Relaxed structures: CsMg2Cd2As3

In CsMg2Cd2As3, one Cs atom in 4 was replaced by K or Ba. All runs used one cell of 32 atoms, in which the atoms and the lattice relaxed.

CsMg2Cd2As3 (P-4m2), relaxed in r2SCAN:
{"group": "P-4m2", "cell": {"a": 4.493, "c": 10.899}, "sites": [["As", "1d", 0, 0, 0.5], ["As", "2f", 0.5, 0.5, 0.2111], ["Cd", "2g", 0, 0.5, 0.6587], ["Cs", "1a", 0, 0, 0], ["Mg", "2g", 0, 0.5, 0.3421]]}

K substituting for Cs in CsMg2Cd2As3 (P-4m2), 1 in 4, relaxed in r2SCAN:
{"group": "I-4m2", "cell": {"a": 8.969, "c": 21.611}, "sites": [["As", "2c", 0, 0.5, 0.25], ["As", "2d", 0, 0.5, 0.75], ["As", "4e", 0, 0, 0.2515], ["As", "16j", 0.2481, 0.2485, 0.8961], ["Cd", "8i", 0, 0.2491, 0.8291], ["Cd", "8i", 0, 0.2513, 0.3311], ["Cs", "2b", 0, 0, 0.5], ["Cs", "4f", 0, 0.5, 0.0001], ["K", "2a", 0, 0, 0], ["Mg", "8i", 0, 0.2491, 0.1709], ["Mg", "8i", 0, 0.251, 0.6696]]}

K substituting for Cs in CsMg2Cd2As3 (P-4m2), 1 in 4, relaxed in PBEsol:
{"group": "I-4m2", "cell": {"a": 8.893, "c": 21.198}, "sites": [["As", "2c", 0, 0.5, 0.25], ["As", "2d", 0, 0.5, 0.75], ["As", "4e", 0, 0, 0.2515], ["As", "16j", 0.2481, 0.2484, 0.8997], ["Cd", "8i", 0, 0.2491, 0.8301], ["Cd", "8i", 0, 0.2513, 0.332], ["Cs", "2b", 0, 0, 0.5], ["Cs", "4f", 0, 0.5, 0.0001], ["K", "2a", 0, 0, 0], ["Mg", "8i", 0, 0.2491, 0.1697], ["Mg", "8i", 0, 0.2511, 0.6683]]}

Ba substituting for Cs in CsMg2Cd2As3 (P-4m2), 1 in 4, relaxed in r2SCAN:
{"group": "I-4m2", "cell": {"a": 8.989, "c": 21.132}, "sites": [["As", "2c", 0, 0.5, 0.25], ["As", "2d", 0, 0.5, 0.75], ["As", "4e", 0, 0, 0.2571], ["As", "16j", 0.2411, 0.2436, 0.8989], ["Ba", "2a", 0, 0, 0], ["Cd", "8i", 0, 0.2455, 0.8256], ["Cd", "8i", 0, 0.2544, 0.3363], ["Cs", "2b", 0, 0, 0.5], ["Cs", "4f", 0, 0.5, 0.0008], ["Mg", "8i", 0, 0.2476, 0.1734], ["Mg", "8i", 0, 0.2545, 0.6664]]}

Ba substituting for Cs in CsMg2Cd2As3 (P-4m2), 1 in 4, relaxed in PBEsol:
{"group": "I-4m2", "cell": {"a": 8.91, "c": 20.729}, "sites": [["As", "2c", 0, 0.5, 0.25], ["As", "2d", 0, 0.5, 0.75], ["As", "4e", 0, 0, 0.2574], ["As", "16j", 0.2414, 0.2432, 0.9028], ["Ba", "2a", 0, 0, 0], ["Cd", "8i", 0, 0.2455, 0.8271], ["Cd", "8i", 0, 0.2547, 0.337], ["Cs", "2b", 0, 0, 0.5], ["Cs", "4f", 0, 0.5, 0.0008], ["Mg", "8i", 0, 0.2472, 0.1723], ["Mg", "8i", 0, 0.2546, 0.6648]]}
